Relaxed structures: Zr3AlN

In Zr3AlN, one N atom in 6 was replaced by B or S. All runs used one cell of 30 atoms, in which the atoms and the lattice relaxed.

Zr3AlN (Cmcm), relaxed in N12 (VASP):
{"group": "Cmcm", "cell": {"a": 3.348, "b": 11.495, "c": 8.928}, "sites": [["Al", "4c", 0, 0.2511, 0.75], ["N", "4a", 0, 0, 0], ["Zr", "4c", 0, 0.0434, 0.25], ["Zr", "8f", 0, 0.3749, 0.0409]]}

B substituting for N in Zr3AlN (Cmcm), 1 in 6, relaxed in r2SCAN (our DFT code):
{"group": "C2/m", "cell": {"a": 11.559, "b": 10.171, "c": 9.064, "beta": 90.21}, "sites": [["Al", "4i", 0.2498, 0, 0.7504], ["Al", "8j", 0.2469, 0.1664, 0.2524], ["B", "2a", 0, 0, 0], ["N", "2c", 0, 0, 0.5], ["N", "4g", 0, 0.3344, 0], ["N", "4h", 0, 0.3331, 0.5], ["Zr", "4i", 0.043, 0, 0.2553], ["Zr", "4i", 0.1263, 0.5, 0.9552], ["Zr", "4i", 0.1267, 0.5, 0.542], ["Zr", "8j", 0.0454, 0.3366, 0.251], ["Zr", "8j", 0.1268, 0.1683, 0.5405], ["Zr", "8j", 0.1296, 0.1744, 0.9564]]}

B substituting for N in Zr3AlN (Cmcm), 1 in 6, relaxed in PBEsol (our DFT code):
{"group": "C2/m", "cell": {"a": 11.465, "b": 10.058, "c": 9.006, "beta": 90.22}, "sites": [["Al", "4i", 0.2499, 0.5, 0.2494], ["Al", "8j", 0.2467, 0.1661, 0.2527], ["B", "2a", 0, 0, 0], ["N", "2c", 0, 0, 0.5], ["N", "4g", 0, 0.3345, 0], ["N", "4h", 0, 0.3333, 0.5], ["Zr", "4i", 0.0424, 0, 0.2554], ["Zr", "4i", 0.1261, 0.5, 0.9551], ["Zr", "4i", 0.1263, 0.5, 0.5414], ["Zr", "8j", 0.044, 0.3358, 0.2506], ["Zr", "8j", 0.1264, 0.1679, 0.5405], ["Zr", "8j", 0.1299, 0.1745, 0.9568]]}

B substituting for N in Zr3AlN (Cmcm), 1 in 6, relaxed in N12 (VASP):
{"group": "C2/m", "cell": {"a": 11.5, "b": 10.102, "c": 8.997, "beta": 90.31}, "sites": [["Al", "4i", 0.2485, 0, 0.7503], ["Al", "8j", 0.2477, 0.1655, 0.2519], ["B", "2a", 0, 0, 0], ["N", "2c", 0, 0, 0.5], ["N", "4g", 0, 0.3346, 0], ["N", "4h", 0, 0.3334, 0.5], ["Zr", "4i", 0.0416, 0, 0.255], ["Zr", "4i", 0.1249, 0.5, 0.9566], ["Zr", "4i", 0.1251, 0.5, 0.5411], ["Zr", "8j", 0.0443, 0.336, 0.2508], ["Zr", "8j", 0.1254, 0.1683, 0.5398], ["Zr", "8j", 0.1285, 0.1745, 0.9568]]}

B substituting for N in Zr3AlN (Cmcm), 1 in 6, relaxed in HSE06 (our DFT code):
{"group": "C2/m", "cell": {"a": 11.521, "b": 10.122, "c": 9.048, "beta": 90.25}, "sites": [["Al", "4i", 0.2487, 0, 0.7501], ["Al", "8j", 0.247, 0.1662, 0.2522], ["B", "2a", 0, 0, 0], ["N", "2c", 0, 0, 0.5], ["N", "4g", 0, 0.3342, 0], ["N", "4h", 0, 0.333, 0.5], ["Zr", "4i", 0.0415, 0, 0.2553], ["Zr", "4i", 0.1255, 0.5, 0.9557], ["Zr", "4i", 0.1263, 0.5, 0.5417], ["Zr", "8j", 0.0452, 0.3377, 0.2511], ["Zr", "8j", 0.1264, 0.1687, 0.5394], ["Zr", "8j", 0.1291, 0.1751, 0.9565]]}

S substituting for N in Zr3AlN (Cmcm), 1 in 6, relaxed in r2SCAN (our DFT code):
{"group": "C2/m", "cell": {"a": 11.56, "b": 10.267, "c": 9.064, "beta": 90.21}, "sites": [["Al", "4i", 0.2499, 0, 0.7503], ["Al", "8j", 0.2452, 0.1632, 0.2529], ["N", "2c", 0, 0, 0.5], ["N", "4g", 0, 0.3353, 0], ["N", "4h", 0, 0.3339, 0.5], ["S", "2a", 0, 0, 0], ["Zr", "4i", 0.0471, 0, 0.2664], ["Zr", "4i", 0.1264, 0.5, 0.9539], ["Zr", "4i", 0.1268, 0.5, 0.5425], ["Zr", "8j", 0.0478, 0.3374, 0.2521], ["Zr", "8j", 0.1269, 0.1699, 0.545], ["Zr", "8j", 0.1337, 0.1818, 0.9543]]}

S substituting for N in Zr3AlN (Cmcm), 1 in 6, relaxed in PBEsol (our DFT code):
{"group": "C2/m", "cell": {"a": 11.46, "b": 10.171, "c": 9.009, "beta": 90.21}, "sites": [["Al", "4i", 0.2496, 0, 0.7506], ["Al", "8j", 0.2452, 0.1631, 0.2532], ["N", "2c", 0, 0, 0.5], ["N", "4g", 0, 0.3361, 0], ["N", "4h", 0, 0.334, 0.5], ["S", "2a", 0, 0, 0], ["Zr", "4i", 0.0461, 0, 0.2661], ["Zr", "4i", 0.1263, 0.5, 0.9545], ["Zr", "4i", 0.1264, 0.5, 0.5418], ["Zr", "8j", 0.0466, 0.337, 0.2518], ["Zr", "8j", 0.1264, 0.1697, 0.5443], ["Zr", "8j", 0.1334, 0.182, 0.9551]]}

S substituting for N in Zr3AlN (Cmcm), 1 in 6, relaxed in N12 (VASP):
{"group": "C2/m", "cell": {"a": 11.475, "b": 10.204, "c": 9.008, "beta": 90.36}, "sites": [["Al", "4i", 0.2482, 0, 0.7511], ["Al", "8j", 0.2458, 0.1629, 0.2527], ["N", "2c", 0, 0, 0.5], ["N", "4g", 0, 0.3363, 0], ["N", "4h", 0, 0.334, 0.5], ["S", "2a", 0, 0, 0], ["Zr", "4i", 0.0454, 0, 0.2654], ["Zr", "4i", 0.125, 0.5, 0.9556], ["Zr", "4i", 0.1255, 0.5, 0.5413], ["Zr", "8j", 0.0463, 0.3369, 0.2524], ["Zr", "8j", 0.1257, 0.1697, 0.5439], ["Zr", "8j", 0.1316, 0.1821, 0.9555]]}

S substituting for N in Zr3AlN (Cmcm), 1 in 6, relaxed in HSE06 (our DFT code):
{"group": "C2/m", "cell": {"a": 11.527, "b": 10.216, "c": 9.042, "beta": 90.19}, "sites": [["Al", "4i", 0.2493, 0, 0.7501], ["Al", "8j", 0.2452, 0.1632, 0.2528], ["N", "2c", 0, 0, 0.5], ["N", "4g", 0, 0.3354, 0], ["N", "4h", 0, 0.334, 0.5], ["S", "2a", 0, 0, 0], ["Zr", "4i", 0.0465, 0, 0.2661], ["Zr", "4i", 0.1259, 0.5, 0.9544], ["Zr", "4i", 0.1262, 0.5, 0.5422], ["Zr", "8j", 0.0474, 0.338, 0.2522], ["Zr", "8j", 0.1261, 0.17, 0.5443], ["Zr", "8j", 0.133, 0.1819, 0.9551]]}
